Relaxed structures: BiFeO3

In BiFeO3, every Fe atom was replaced by Al or Ru. Each began in the structure of BiFeO3, and the atoms and the lattice relaxed within its symmetry.

BiFeO3 (R3m), spin-polarized, unstable to distortion according to a learned potential, relaxed in PBE (VASP):
{"group": "R3m", "cell": {"a": 5.667, "c": 7.172}, "sites": [["Bi", "3a", 0, 0, 0.4709], ["Fe", "3a", 0, 0, 0.0421], ["O", "9b", 0.1748, 0.3496, 0.9199]]}

BiAlO3 (R3m), unstable to distortion according to a learned potential, relaxed in PBE (VASP):
{"group": "R3m", "cell": {"a": 5.421, "c": 6.803}, "sites": [["Al", "3a", 0, 0, 0.0506], ["Bi", "3a", 0, 0, 0.4929], ["O", "9b", 0.1721, 0.3441, 0.9098]]}

BiRuO3 (R3m), unstable to distortion according to a learned potential, relaxed in PBE (VASP):
{"group": "R3m", "cell": {"a": 5.787, "c": 6.909}, "sites": [["Bi", "3a", 0, 0, 0.5164], ["O", "9b", 0.0278, 0.5139, 0.4187], ["Ru", "3a", 0, 0, 0.9545]]}

BiRuO3 (R3m), held on the lattice of BiFeO3, relaxed in PBE (VASP):
{"group": "R3m", "cell": {"a": 5.667, "c": 7.172}, "sites": [["Bi", "3a", 0, 0, 0.4775], ["O", "9b", 0.179, 0.3579, 0.9147], ["Ru", "3a", 0, 0, 0.0511]]}
